Relaxed structures: Rb3RhH6

Films of Rb3RhH6 with (110) faces were cut to different thicknesses. Each has the bulk's composition, and bare surfaces. Indices refer to the conventional cell of the ordered crystal (Fm-3m). The in-plane lattice was held at the bulk's, and all atoms relaxed.

Rb3RhH6 (Fm-3m), relaxed in MS0 (VASP):
{"group": "Fm-3m", "cell": {"a": 8.732}, "sites": [["H", "24e", 0, 0, 0.3081], ["Rb", "4a", 0, 0, 0], ["Rb", "8c", 0.25, 0.25, 0.25], ["Rh", "4b", 0, 0, 0.5]]}

The (110) surface of Rb3RhH6 (Fm-3m), 6.1 Å film, relaxed in HSE06 (our DFT code):
20
Lattice="6.1699 0 0 0 8.7256 0 0 0 18.3976" pbc="T T F"
H 1.989 0 6.849
H 4.181 0 6.849
Rb 3.085 4.363 7.217
Rb 0 1.84 7.809
Rb 0 6.885 7.809
H 3.085 1.671 7.954
H 3.085 7.055 7.954
Rh 3.085 0 8.051
H 1.226 4.363 9.137
H 4.944 4.363 9.137
H 1.859 0 9.26
H 4.311 0 9.26
Rh 0 4.363 10.347
H 0 2.692 10.444
H 0 6.033 10.444
Rb 3.085 2.523 10.589
Rb 3.085 6.203 10.589
Rb 0 0 11.181
H 1.096 4.363 11.548
H 5.074 4.363 11.548

The (110) surface of Rb3RhH6 (Fm-3m), 6.1 Å film, relaxed in PBEsol (GPAW):
20
Lattice="6.0875 0 0 0 8.6091 0 0 0 18.3976" pbc="T T F"
H 1.962 0 6.843
H 4.125 0 6.843
Rb 3.044 4.305 7.227
Rb 0 1.824 7.814
Rb 0 6.785 7.814
H 3.044 1.667 7.958
H 3.044 6.942 7.958
Rh 3.044 0 8.058
H 1.232 4.305 9.144
H 4.855 4.305 9.144
H 1.811 0 9.253
H 4.276 0 9.253
Rh 0 4.305 10.34
H 0 2.637 10.44
H 0 5.972 10.44
Rb 3.044 2.48 10.583
Rb 3.044 6.129 10.583
Rb 0 0 11.171
H 1.081 4.305 11.555
H 5.006 4.305 11.555

The (110) surface of Rb3RhH6 (Fm-3m), 6.1 Å film, relaxed in r2SCAN (our DFT code):
20
Lattice="6.1483 0 0 0 8.695 0 0 0 18.3976" pbc="T T F"
H 1.976 0 6.833
H 4.172 0 6.833
Rb 3.074 4.347 7.21
Rb 0 1.84 7.805
Rb 0 6.855 7.805
Rh 3.074 0 8.039
H 3.074 1.672 7.952
H 3.074 7.023 7.952
H 1.846 0 9.245
H 4.302 0 9.245
H 1.228 4.347 9.152
H 4.92 4.347 9.152
H 0 2.676 10.446
Rh 0 4.347 10.359
H 0 6.019 10.446
Rb 3.074 2.508 10.592
Rb 3.074 6.187 10.592
Rb 0 0 11.188
H 1.098 4.347 11.564
H 5.05 4.347 11.564

The (110) surface of Rb3RhH6 (Fm-3m), 6.1 Å film, relaxed in MS0 (VASP):
20
Lattice="6.1743 0 0 0 8.7317 0 0 0 18.3976" pbc="T T F"
H 1.965 0 6.84
H 4.209 0 6.84
Rb 3.087 4.366 7.212
Rb 0 1.842 7.793
Rb 0 6.889 7.793
Rh 3.087 0 8.045
H 3.087 1.683 7.965
H 3.087 7.049 7.965
H 1.224 4.366 9.138
H 4.95 4.366 9.138
H 1.863 0 9.259
H 4.311 0 9.259
H 0 2.683 10.432
Rh 0 4.366 10.352
H 0 6.049 10.432
Rb 3.087 2.524 10.605
Rb 3.087 6.208 10.605
Rb 0 0 11.186
H 1.122 4.366 11.558
H 5.053 4.366 11.558

The (110) surface of Rb3RhH6 (Fm-3m), 9.1 Å film, relaxed in HSE06 (our DFT code):
30
Lattice="6.1699 0 0 0 8.7256 0 0 0 21.4444" pbc="T T F"
H 1.96 0 6.539
H 4.21 0 6.539
Rb 0 1.839 7.597
Rb 3.085 4.363 7.631
Rb 0 6.886 7.597
Rh 3.085 0 7.732
H 3.085 1.673 7.688
H 3.085 7.052 7.688
H 1.865 0 8.901
H 4.304 0 8.901
H 1.169 4.363 9.525
H 5.001 4.363 9.525
Rb 0 0 10.722
Rb 3.085 2.137 10.722
H 0 2.7 10.722
Rh 0 4.363 10.722
H 0 6.026 10.722
Rb 3.085 6.588 10.722
H 1.169 4.363 11.919
H 5.001 4.363 11.919
H 1.865 0 12.543
H 4.304 0 12.543
Rh 3.085 0 13.713
H 3.085 1.673 13.756
Rb 0 1.839 13.847
Rb 3.085 4.363 13.813
Rb 0 6.886 13.847
H 3.085 7.052 13.756
H 1.96 0 14.905
H 4.21 0 14.905

The (110) surface of Rb3RhH6 (Fm-3m), 9.1 Å film, relaxed in PBEsol (GPAW):
30
Lattice="6.0875 0 0 0 8.6091 0 0 0 21.4444" pbc="T T F"
H 1.932 0 6.553
H 4.156 0 6.553
Rb 0 1.83 7.633
Rb 3.044 4.305 7.647
Rb 0 6.78 7.633
H 3.044 1.668 7.707
H 3.044 6.941 7.707
Rh 3.044 0 7.758
H 1.828 0 8.924
H 4.26 0 8.924
H 1.169 4.305 9.53
H 4.919 4.305 9.53
Rb 0 0 10.722
Rb 3.044 2.113 10.722
H 0 2.645 10.722
Rh 0 4.305 10.722
H 0 5.964 10.722
Rb 3.044 6.496 10.722
H 1.169 4.305 11.914
H 4.919 4.305 11.914
H 1.828 0 12.52
H 4.26 0 12.52
Rh 3.044 0 13.687
H 3.044 1.668 13.737
H 3.044 6.941 13.737
Rb 0 1.83 13.811
Rb 3.044 4.305 13.797
Rb 0 6.78 13.811
H 1.932 0 14.892
H 4.156 0 14.892

The (110) surface of Rb3RhH6 (Fm-3m), 9.1 Å film, relaxed in r2SCAN (our DFT code):
30
Lattice="6.1483 0 0 0 8.695 0 0 0 21.4444" pbc="T T F"
H 1.945 0 6.549
H 4.203 0 6.549
Rb 0 1.849 7.634
Rb 3.074 4.347 7.604
Rb 0 6.846 7.634
Rh 3.074 0 7.744
H 3.074 1.673 7.707
H 3.074 7.022 7.707
H 1.859 0 8.914
H 4.289 0 8.914
H 1.171 4.347 9.526
H 4.977 4.347 9.526
Rb 0 0 10.722
Rb 3.074 2.14 10.722
H 0 2.684 10.722
Rh 0 4.347 10.722
H 0 6.011 10.722
Rb 3.074 6.555 10.722
H 1.171 4.347 11.919
H 4.977 4.347 11.919
H 1.859 0 12.53
H 4.289 0 12.53
Rh 3.074 0 13.701
H 3.074 1.673 13.737
H 3.074 7.022 13.737
Rb 0 1.849 13.811
Rb 3.074 4.347 13.841
Rb 0 6.846 13.811
H 1.945 0 14.895
H 4.203 0 14.895

The (110) surface of Rb3RhH6 (Fm-3m), 9.1 Å film, relaxed in MS0 (VASP):
30
Lattice="6.1743 0 0 0 8.7317 0 0 0 21.4444" pbc="T T F"
H 1.938 0 6.553
H 4.237 0 6.553
Rb 0 1.848 7.609
Rb 3.087 4.366 7.597
Rb 0 6.883 7.609
Rh 3.087 0 7.748
H 3.087 1.685 7.718
H 3.087 7.047 7.718
H 1.869 0 8.922
H 4.305 0 8.922
H 1.177 4.366 9.516
H 4.997 4.366 9.516
Rb 0 0 10.722
Rb 3.087 2.155 10.722
H 0 2.691 10.722
Rh 0 4.366 10.722
H 0 6.04 10.722
Rb 3.087 6.576 10.722
H 1.177 4.366 11.929
H 4.997 4.366 11.929
H 1.869 0 12.523
H 4.305 0 12.523
Rh 3.087 0 13.696
H 3.087 1.685 13.726
H 3.087 7.047 13.726
Rb 0 1.848 13.835
Rb 3.087 4.366 13.847
Rb 0 6.883 13.835
H 1.938 0 14.892
H 4.237 0 14.892

The (110) surface of Rb3RhH6 (Fm-3m), 12.2 Å film, relaxed in HSE06 (our DFT code):
40
Lattice="6.1699 0 0 0 8.7256 0 0 0 24.4913" pbc="T T F"
H 1.973 0 6.621
H 4.197 0 6.621
Rb 3.085 4.363 7.357
Rb 0 1.838 7.679
Rb 0 6.888 7.679
Rh 3.085 0 7.815
H 3.085 1.672 7.755
H 3.085 7.053 7.755
H 1.854 0 9
H 4.316 0 9
H 1.186 4.363 9.261
H 4.984 4.363 9.261
H 0 2.697 10.484
Rh 0 4.363 10.454
H 0 6.029 10.484
Rb 3.085 2.188 10.598
Rb 3.085 6.538 10.598
Rb 0 0 10.969
H 1.156 4.363 11.638
H 5.014 4.363 11.638
H 1.929 0 12.854
H 4.241 0 12.854
Rb 3.085 4.363 13.522
Rb 0 2.175 13.893
Rb 0 6.55 13.893
Rh 3.085 0 14.037
H 3.085 1.666 14.007
H 3.085 7.06 14.007
H 1.899 0 15.231
H 4.271 0 15.231
H 1.231 4.363 15.491
H 4.939 4.363 15.491
H 0 2.69 16.736
Rh 0 4.363 16.676
H 0 6.035 16.736
Rb 3.085 2.525 16.812
Rb 3.085 6.201 16.812
Rb 0 0 17.134
H 1.112 4.363 17.871
H 5.058 4.363 17.871

The (110) surface of Rb3RhH6 (Fm-3m), 12.2 Å film, relaxed in PBEsol (GPAW):
40
Lattice="6.0875 0 0 0 8.6091 0 0 0 24.4913" pbc="T T F"
H 1.944 0 6.65
H 4.143 0 6.65
Rb 3.044 4.305 7.395
Rb 0 1.825 7.722
Rb 0 6.784 7.722
H 3.044 1.668 7.794
H 3.044 6.941 7.794
Rh 3.044 0 7.857
H 1.813 0 9.035
H 4.275 0 9.035
H 1.189 4.305 9.291
H 4.898 4.305 9.291
H 0 2.642 10.504
Rh 0 4.305 10.477
H 0 5.968 10.504
Rb 3.044 2.158 10.626
Rb 3.044 6.451 10.626
Rb 0 0 10.98
H 1.149 4.305 11.663
H 4.938 4.305 11.663
H 1.895 0 12.829
H 4.193 0 12.829
Rb 3.044 4.305 13.511
Rb 0 2.147 13.865
Rb 0 6.462 13.865
Rh 3.044 0 14.014
H 3.044 1.663 13.988
H 3.044 6.946 13.988
H 1.855 0 15.2
H 4.233 0 15.2
H 1.231 4.305 15.456
H 4.857 4.305 15.456
Rh 0 4.305 16.634
H 0 2.637 16.697
H 0 5.973 16.697
Rb 3.044 2.479 16.77
Rb 3.044 6.13 16.77
Rb 0 0 17.096
H 1.1 4.305 17.841
H 4.988 4.305 17.841

The (110) surface of Rb3RhH6 (Fm-3m), 12.2 Å film, relaxed in r2SCAN (our DFT code):
40
Lattice="6.1483 0 0 0 8.695 0 0 0 24.4913" pbc="T T F"
H 1.958 0 6.634
H 4.19 0 6.634
Rb 3.074 4.347 7.369
Rb 0 1.843 7.702
Rb 0 6.852 7.702
Rh 3.074 0 7.832
H 3.074 1.673 7.783
H 3.074 7.022 7.783
H 1.845 0 9.015
H 4.303 0 9.015
H 1.19 4.347 9.291
H 4.959 4.347 9.291
H 0 2.681 10.508
Rh 0 4.347 10.482
H 0 6.014 10.508
Rb 3.074 2.174 10.635
Rb 3.074 6.521 10.635
Rb 0 0 10.966
H 1.154 4.347 11.667
H 4.994 4.347 11.667
H 1.92 0 12.825
H 4.228 0 12.825
Rb 3.074 4.347 13.525
Rb 0 2.173 13.856
Rb 0 6.522 13.856
Rh 3.074 0 14.009
H 3.074 1.666 13.983
H 3.074 7.029 13.983
H 1.885 0 15.2
H 4.264 0 15.2
H 1.229 4.347 15.476
H 4.919 4.347 15.476
H 0 2.675 16.708
Rh 0 4.347 16.659
H 0 6.02 16.708
Rb 3.074 2.504 16.789
Rb 3.074 6.191 16.789
Rb 0 0 17.123
H 1.116 4.347 17.857
H 5.032 4.347 17.857

The (110) surface of Rb3RhH6 (Fm-3m), 12.2 Å film, relaxed in MS0 (VASP):
40
Lattice="6.1743 0 0 0 8.7317 0 0 0 24.4913" pbc="T T F"
H 1.95 0 6.621
H 4.225 0 6.621
Rb 3.087 4.366 7.348
Rb 0 1.844 7.673
Rb 0 6.888 7.673
Rh 3.087 0 7.819
H 3.087 1.684 7.775
H 3.087 7.048 7.775
H 1.858 0 9.008
H 4.316 0 9.008
H 1.192 4.366 9.263
H 4.983 4.366 9.263
H 0 2.688 10.487
Rh 0 4.366 10.463
H 0 6.043 10.487
Rb 3.087 2.19 10.619
Rb 3.087 6.542 10.619
Rb 0 0 10.959
H 1.167 4.366 11.655
H 5.007 4.366 11.655
H 1.92 0 12.836
H 4.254 0 12.836
Rb 3.087 4.366 13.533
Rb 0 2.176 13.872
Rb 0 6.555 13.872
Rh 3.087 0 14.028
H 3.087 1.678 14.004
H 3.087 7.054 14.004
H 1.895 0 15.229
H 4.279 0 15.229
H 1.229 4.366 15.483
H 4.946 4.366 15.483
H 0 2.682 16.716
Rh 0 4.366 16.672
H 0 6.05 16.716
Rb 3.087 2.522 16.819
Rb 3.087 6.21 16.819
Rb 0 0 17.143
H 1.137 4.366 17.87
H 5.037 4.366 17.87
